Relaxed structures: Cd5Zn3Se6Te2

In Cd5Zn3Se6Te2, one Zn atom in 9 (site 1 of 3) was replaced by Mg, Cu or In. All runs used one cell of 48 atoms, in which the atoms and the lattice relaxed.

Cd5Zn3Se6Te2 (started in R3m), relaxed in vdW-DF3-opt2 (Quantum ESPRESSO):
{"group": "Cm", "cell": {"a": 7.406, "b": 4.276, "c": 28.49, "beta": 94.97}, "sites": [["Cd", "2a", 0.0027, 0.5, 0.5076], ["Cd", "2a", 0.2506, 0.5, 0.252], ["Cd", "2a", 0.3696, 0, 0.109], ["Cd", "2a", 0.3781, 0.5, 0.6344], ["Cd", "2a", 0.4941, 0.5, 0.9826], ["Se", "2a", 0.0927, 0.5, 0.7781], ["Se", "2a", 0.2225, 0, 0.6675], ["Se", "2a", 0.3388, 0, 0.0167], ["Se", "2a", 0.3471, 0.5, 0.541], ["Se", "2a", 0.463, 0.5, 0.8893], ["Se", "2a", 0.4713, 0, 0.4136], ["Te", "2a", 0.0986, 0, 0.2961], ["Te", "2a", 0.2178, 0.5, 0.1535], ["Zn", "2a", 0.1215, 0.5, 0.8648], ["Zn", "2a", 0.13, 0, 0.3899], ["Zn", "2a", 0.2513, 0, 0.754]]}

Mg substituting for Zn (site 1 of 3) in Cd5Zn3Se6Te2 (R3m), 1 in 9, relaxed in r2SCAN (our DFT code):
48
Lattice="6.4281 -3.7113 0.0001 -6.4282 -3.7114 0 2.1425 -1.237 -28.3075" pbc="T T T"
Se -2.141 -6.185 -27.848
Se 2.142 -6.185 -27.848
Se 0 -2.476 -27.848
Cd -2.14 -6.185 -25.218
Cd 2.141 -6.185 -25.218
Cd 0.001 -2.477 -25.218
Te -2.146 -3.709 -23.991
Te 2.147 -3.709 -23.991
Te 6.429 -3.716 -23.991
Cd -2.16 -3.701 -21.197
Cd 2.16 -3.701 -21.197
Cd 6.428 -3.731 -21.197
Te 0 -4.948 -20.027
Te 4.285 -4.948 -19.94
Te 2.143 -1.237 -19.94
Mg 0 -4.948 -17.261
Zn 4.285 -4.948 -17.297
Zn 2.142 -1.237 -17.297
Se 2.221 -6.231 -16.57
Se 4.206 -2.519 -16.57
Se 0 -2.383 -16.57
Cd 2.167 -6.199 -13.917
Cd 4.26 -2.488 -13.917
Cd -0.001 -2.446 -13.917
Se -0.001 -7.402 -12.976
Se -2.125 -3.721 -12.976
Se 2.124 -3.721 -12.976
Cd -0.001 -7.419 -10.331
Cd -2.141 -3.713 -10.331
Cd 2.14 -3.713 -10.331
Se 0 -4.948 -9.401
Se 4.285 -4.948 -9.41
Se 2.142 -1.237 -9.41
Zn 0 -4.948 -6.955
Zn 4.285 -4.948 -6.961
Zn 2.142 -1.237 -6.961
Se 2.143 -6.186 -6.277
Se 0 -2.473 -6.277
Se 4.285 -2.475 -6.277
Zn 2.143 -6.186 -3.823
Zn 0 -2.473 -3.823
Zn 4.285 -2.475 -3.823
Se -2.142 -3.712 -3.135
Se 2.142 -3.712 -3.132
Se 6.428 -3.711 -3.132
Cd -2.142 -3.712 -0.482
Cd 2.143 -3.712 -0.479
Cd 6.429 -3.711 -0.479

Mg substituting for Zn (site 1 of 3) in Cd5Zn3Se6Te2 (R3m), 1 in 9, relaxed in PBEsol (our DFT code) (doubtful: it relaxed to a cell whose proportions differ from the given one's by over 8%):
48
Lattice="6.3737 -3.6798 0.0004 -6.3743 -3.681 -0.0002 2.1234 -1.2259 -28.1176" pbc="T T T"
Se -2.124 -6.133 -27.659
Se 2.123 -6.133 -27.658
Se 0 -2.455 -27.659
Cd -2.122 -6.132 -25.064
Cd 2.121 -6.132 -25.063
Cd 0 -2.457 -25.064
Te -2.129 -3.678 -23.829
Te 2.129 -3.677 -23.828
Te 6.374 -3.686 -23.828
Cd -2.145 -3.669 -21.065
Cd 2.143 -3.668 -21.064
Cd 6.373 -3.702 -21.064
Te -0.001 -4.907 -19.898
Te 4.248 -4.906 -19.81
Te 2.124 -1.226 -19.81
Zn 4.248 -4.906 -17.165
Zn 2.123 -1.226 -17.165
Mg -0.002 -4.906 -17.121
Se 2.213 -6.185 -16.459
Se 4.158 -2.505 -16.459
Se -0.001 -2.349 -16.459
Cd 2.148 -6.147 -13.816
Cd 4.223 -2.467 -13.816
Cd -0.002 -2.424 -13.816
Se -0.002 -7.338 -12.892
Se -2.107 -3.691 -12.893
Se 2.104 -3.691 -12.892
Cd -0.002 -7.357 -10.262
Cd -2.123 -3.682 -10.262
Cd 2.12 -3.681 -10.262
Se 4.248 -4.906 -9.351
Se 2.124 -1.226 -9.351
Se -0.001 -4.907 -9.341
Zn -0.001 -4.907 -6.903
Zn 4.248 -4.907 -6.91
Zn 2.124 -1.226 -6.91
Se 2.124 -6.134 -6.235
Se 0 -2.452 -6.235
Se 4.248 -2.454 -6.235
Zn 2.124 -6.134 -3.793
Zn 0 -2.452 -3.793
Zn 4.248 -2.454 -3.793
Se -2.125 -3.681 -3.111
Se 2.124 -3.68 -3.108
Se 6.374 -3.679 -3.107
Cd -2.124 -3.681 -0.488
Cd 2.125 -3.681 -0.483
Cd 6.374 -3.68 -0.483

Mg substituting for Zn (site 1 of 3) in Cd5Zn3Se6Te2 (R3m), 1 in 9, relaxed in vdW-DF3-opt2 (Quantum ESPRESSO):
48
Lattice="6.431 -3.7129 0.0002 -6.4311 -3.7131 -0.0001 2.143 -1.2373 -28.4032" pbc="T T T"
Se -2.143 -6.187 -27.945
Se 2.142 -6.187 -27.945
Se -0.001 -2.476 -27.945
Cd -2.142 -6.187 -25.325
Cd 2.141 -6.187 -25.325
Cd 0 -2.478 -25.325
Te -2.148 -3.711 -24.068
Te 2.147 -3.711 -24.068
Te 6.431 -3.717 -24.068
Cd -2.161 -3.703 -21.274
Cd 2.159 -3.703 -21.274
Cd 6.43 -3.732 -21.274
Te -0.001 -4.95 -20.078
Te 4.287 -4.95 -20.003
Te 2.143 -1.237 -20.003
Mg 0 -4.95 -17.291
Zn 4.287 -4.95 -17.331
Zn 2.143 -1.237 -17.332
Se 2.221 -6.233 -16.627
Se 4.21 -2.52 -16.627
Se 0 -2.386 -16.627
Cd 2.168 -6.203 -13.956
Cd 4.261 -2.49 -13.956
Cd -0.001 -2.446 -13.956
Se -0.001 -7.404 -13.019
Se -2.126 -3.724 -13.019
Se 2.124 -3.724 -13.019
Cd 0 -7.423 -10.363
Cd -2.141 -3.714 -10.364
Cd 2.141 -3.714 -10.363
Se 0 -4.951 -9.43
Se 4.287 -4.951 -9.439
Se 2.144 -1.238 -9.439
Zn 0 -4.951 -6.972
Zn 4.287 -4.951 -6.979
Zn 2.144 -1.238 -6.979
Se 2.144 -6.189 -6.299
Se 0 -2.474 -6.299
Se 4.287 -2.476 -6.299
Zn 2.144 -6.188 -3.838
Zn 0 -2.474 -3.838
Zn 4.286 -2.476 -3.838
Se -2.144 -3.713 -3.151
Se 2.143 -3.713 -3.148
Se 6.431 -3.712 -3.148
Cd -2.144 -3.713 -0.503
Cd 2.144 -3.713 -0.499
Cd 6.431 -3.713 -0.499

Mg substituting for Zn (site 1 of 3) in Cd5Zn3Se6Te2 (R3m), 1 in 9, relaxed in HSE06 (our DFT code):
48
Lattice="6.4507 -3.7243 -0.0001 -6.4507 -3.7243 0 2.1504 -1.2416 -28.353" pbc="T T T"
Se -2.149 -6.207 -27.878
Se 2.15 -6.207 -27.878
Se 0 -2.484 -27.878
Cd -2.147 -6.206 -25.241
Cd 2.148 -6.206 -25.241
Cd 0.001 -2.486 -25.241
Te -2.154 -3.722 -24.03
Te 2.155 -3.722 -24.03
Te 6.451 -3.729 -24.03
Cd -2.165 -3.716 -21.23
Cd 2.165 -3.716 -21.23
Cd 6.451 -3.741 -21.23
Te 0 -4.966 -20.07
Te 4.301 -4.966 -19.993
Te 2.15 -1.242 -19.993
Mg 0 -4.966 -17.302
Zn 4.3 -4.966 -17.334
Zn 2.15 -1.241 -17.334
Se 2.22 -6.248 -16.602
Se 4.23 -2.523 -16.602
Se 0 -2.402 -16.602
Cd 2.171 -6.219 -13.945
Cd 0 -2.459 -13.945
Cd 4.28 -2.495 -13.945
Se 0 -7.431 -13.011
Se -2.135 -3.733 -13.011
Se 2.135 -3.733 -13.011
Cd 0 -7.446 -10.36
Cd -2.148 -3.726 -10.36
Cd 2.148 -3.726 -10.36
Se 0 -4.966 -9.438
Se 4.3 -4.966 -9.446
Se 2.15 -1.241 -9.446
Zn 0 -4.966 -6.976
Zn 4.3 -4.966 -6.981
Zn 2.15 -1.241 -6.981
Se 2.151 -6.207 -6.286
Se 0 -2.482 -6.286
Se 4.3 -2.483 -6.286
Zn 2.151 -6.207 -3.818
Zn 0 -2.482 -3.818
Zn 4.3 -2.484 -3.818
Se -2.15 -3.725 -3.115
Se 2.15 -3.725 -3.113
Se 6.451 -3.724 -3.113
Cd -2.15 -3.724 -0.458
Cd 2.15 -3.724 -0.454
Cd 6.451 -3.724 -0.454

Cu substituting for Zn (site 1 of 3) in Cd5Zn3Se6Te2 (R3m), 1 in 9, spin-polarized, relaxed in r2SCAN (our DFT code):
48
Lattice="6.3754 -3.6808 -0.0003 -6.3764 -3.6825 0.0001 2.1262 -1.2275 -28.3916" pbc="T T T"
Se 2.127 -6.137 -27.913
Se 0.002 -2.455 -27.913
Se 4.252 -2.455 -27.913
Cd -2.122 -6.135 -25.297
Cd 2.123 -6.135 -25.297
Cd 0.001 -2.459 -25.297
Te -2.125 -3.683 -24.015
Te 2.128 -3.682 -24.016
Te 6.377 -3.683 -24.016
Cd 0 -7.309 -21.202
Cd -2.082 -3.707 -21.202
Cd 2.079 -3.709 -21.202
Te 4.252 -4.909 -19.971
Te 2.126 -1.229 -19.97
Te 0 -4.909 -19.849
Cu 0.004 -4.911 -17.233
Zn 4.251 -4.908 -17.246
Zn 2.125 -1.228 -17.246
Se -2.112 -6.129 -16.668
Se 2.113 -6.129 -16.669
Se 0 -2.47 -16.668
Cd 2.125 -6.136 -14.032
Cd -0.001 -2.452 -14.032
Cd 4.247 -2.455 -14.032
Se -0.002 -7.36 -13.045
Se -2.124 -3.683 -13.045
Se 2.122 -3.682 -13.045
Cd -0.001 -7.362 -10.418
Cd -2.126 -3.682 -10.419
Cd 2.124 -3.682 -10.418
Se -0.001 -4.909 -9.447
Se 4.25 -4.908 -9.449
Se 2.125 -1.227 -9.448
Zn -0.001 -4.909 -7.014
Zn 4.25 -4.909 -7.015
Zn 2.125 -1.227 -7.015
Se 2.125 -6.136 -6.303
Se 0 -2.454 -6.303
Se 4.25 -2.454 -6.303
Zn 2.125 -6.136 -3.862
Zn 0 -2.455 -3.862
Zn 4.25 -2.454 -3.862
Se -2.125 -3.682 -3.141
Se 2.125 -3.682 -3.142
Se 6.376 -3.681 -3.142
Cd -2.125 -3.682 -0.504
Cd 2.125 -3.682 -0.505
Cd 6.376 -3.681 -0.505

Cu substituting for Zn (site 1 of 3) in Cd5Zn3Se6Te2 (R3m), 1 in 9, spin-polarized, relaxed in PBEsol (our DFT code) (doubtful: it relaxed to a cell whose proportions differ from the given one's by over 8%):
48
Lattice="6.3204 -3.6491 0.0001 -6.3209 -3.6499 0 2.1065 -1.2162 -28.1539" pbc="T T T"
Se 2.107 -6.083 -27.673
Se 0 -2.433 -27.673
Se 4.213 -2.433 -27.673
Cd -2.105 -6.081 -25.082
Cd 2.103 -6.08 -25.082
Cd -0.001 -2.436 -25.082
Te 6.32 -3.65 -23.806
Te -2.108 -3.649 -23.806
Te 2.107 -3.649 -23.806
Cd -0.001 -7.241 -21.018
Cd -2.059 -3.678 -21.018
Cd 2.056 -3.678 -21.018
Te 4.213 -4.865 -19.799
Te 2.106 -1.216 -19.799
Te -0.001 -4.866 -19.667
Cu 0 -4.866 -17.081
Zn 4.213 -4.865 -17.097
Zn 2.106 -1.216 -17.098
Se -2.079 -6.066 -16.54
Se 2.078 -6.066 -16.54
Se 0 -2.465 -16.54
Cd 2.108 -6.083 -13.925
Cd -0.001 -2.43 -13.925
Cd 4.211 -2.434 -13.925
Se -0.001 -7.296 -12.946
Se -2.105 -3.651 -12.946
Se 2.104 -3.65 -12.946
Cd -2.107 -3.65 -10.342
Cd 2.106 -3.65 -10.342
Cd 6.32 -3.648 -10.342
Se 0 -4.866 -9.377
Se 4.213 -4.866 -9.379
Se 2.107 -1.216 -9.379
Zn 0 -4.866 -6.955
Zn 4.214 -4.866 -6.956
Zn 2.107 -1.216 -6.956
Se 2.107 -6.083 -6.252
Se 0 -2.433 -6.252
Se 4.214 -2.433 -6.252
Zn 2.107 -6.083 -3.821
Zn 0 -2.433 -3.821
Zn 4.214 -2.433 -3.821
Se -2.107 -3.65 -3.11
Se 2.107 -3.65 -3.111
Se 6.321 -3.649 -3.111
Cd -2.107 -3.65 -0.495
Cd 2.107 -3.65 -0.496
Cd 6.321 -3.649 -0.495

In substituting for Zn (site 1 of 3) in Cd5Zn3Se6Te2 (R3m), 1 in 9, spin-polarized, relaxed in r2SCAN (our DFT code):
48
Lattice="6.459 -3.7291 0.0002 -6.4591 -3.7293 -0.0001 2.1523 -1.2426 -28.3013" pbc="T T T"
Se -2.153 -6.214 -27.859
Se 2.151 -6.214 -27.858
Se -0.001 -2.487 -27.859
Cd 2.153 -6.215 -25.238
Cd -0.001 -2.485 -25.239
Cd 4.305 -2.486 -25.239
Te -2.156 -3.728 -24.013
Te 2.155 -3.727 -24.014
Te 6.458 -3.731 -24.013
Cd 6.459 -3.781 -21.228
Cd -2.198 -3.703 -21.228
Cd 2.198 -3.703 -21.228
Te 0 -4.972 -20.089
Te 4.306 -4.972 -19.954
Te 2.153 -1.243 -19.955
Zn 4.306 -4.972 -17.313
Zn 2.153 -1.243 -17.313
In 0 -4.972 -17.217
Se 2.346 -6.326 -16.536
Se 4.113 -2.597 -16.536
Se 0 -2.263 -16.536
Cd 2.183 -6.233 -13.859
Cd 0 -2.451 -13.859
Cd 4.275 -2.504 -13.859
Se 0 -7.428 -12.959
Se -2.127 -3.744 -12.96
Se 2.127 -3.744 -12.959
Cd 0 -7.452 -10.293
Cd -2.148 -3.732 -10.294
Cd 2.148 -3.732 -10.293
Se 0 -4.972 -9.389
Se 4.306 -4.972 -9.405
Se 2.153 -1.243 -9.405
Zn 0 -4.972 -6.933
Zn 4.306 -4.972 -6.944
Zn 2.153 -1.243 -6.944
Se 2.154 -6.216 -6.276
Se 0 -2.484 -6.276
Se 4.305 -2.487 -6.276
Zn 2.154 -6.216 -3.82
Zn 0 -2.484 -3.82
Zn 4.304 -2.487 -3.82
Se -2.153 -3.729 -3.141
Se 2.152 -3.729 -3.139
Se 6.459 -3.728 -3.138
Cd -2.153 -3.729 -0.496
Cd 2.153 -3.729 -0.492
Cd 6.459 -3.729 -0.492

In substituting for Zn (site 1 of 3) in Cd5Zn3Se6Te2 (R3m), 1 in 9, spin-polarized, relaxed in PBEsol (our DFT code) (doubtful: it relaxed to a cell whose proportions differ from the given one's by over 8%):
48
Lattice="6.4056 -3.6983 0.0002 -6.4054 -3.6979 -0.0001 2.1345 -1.2323 -28.0886" pbc="T T T"
Se -2.133 -6.162 -27.647
Se 2.134 -6.163 -27.646
Se 0 -2.467 -27.647
Cd 2.135 -6.163 -25.048
Cd 0.001 -2.466 -25.049
Cd 4.271 -2.466 -25.048
Te -2.138 -3.696 -23.837
Te 2.139 -3.696 -23.836
Te 6.406 -3.703 -23.836
Cd 6.405 -3.754 -21.077
Cd -2.184 -3.67 -21.078
Cd 2.183 -3.67 -21.077
Te -0.001 -4.93 -19.966
Te 4.27 -4.931 -19.809
Te 2.135 -1.232 -19.809
Zn 4.27 -4.931 -17.186
Zn 2.135 -1.233 -17.187
In 0 -4.931 -17.108
Se 2.322 -6.271 -16.41
Se 4.084 -2.573 -16.411
Se 0 -2.25 -16.411
Cd 2.164 -6.18 -13.756
Cd 4.24 -2.482 -13.756
Cd -0.001 -2.431 -13.756
Se -0.001 -7.366 -12.861
Se -2.111 -3.712 -12.861
Se 2.109 -3.712 -12.861
Cd -0.001 -7.39 -10.219
Cd -2.131 -3.7 -10.219
Cd 2.129 -3.7 -10.219
Se -0.001 -4.93 -9.319
Se 4.269 -4.93 -9.335
Se 2.134 -1.232 -9.335
Zn -0.001 -4.93 -6.875
Zn 4.27 -4.931 -6.886
Zn 2.135 -1.232 -6.886
Se 2.136 -6.164 -6.225
Se 0 -2.463 -6.225
Se 4.268 -2.466 -6.225
Zn 2.136 -6.164 -3.779
Zn 0 -2.463 -3.779
Zn 4.269 -2.467 -3.779
Se 0 -7.395 -3.108
Se -2.135 -3.698 -3.113
Se 2.134 -3.698 -3.108
Cd -2.134 -3.699 -0.487
Cd 2.136 -3.699 -0.481
Cd 6.406 -3.698 -0.481
